Relaxed structures: ScHfCu2

In ScHfCu2, a fraction x of the Cu atoms was replaced by Ag. Every composition used one cell of 8 atoms with 4 of these sites, and the atoms and the lattice relaxed.

ScHfAg2 (P4/mmm), relaxed in PBEsol:
{"group": "P4/mmm", "cell": {"a": 3.287, "c": 7.078}, "sites": [["Ag", "2g", 0, 0, 0.2535], ["Hf", "1c", 0.5, 0.5, 0], ["Sc", "1d", 0.5, 0.5, 0.5]]}
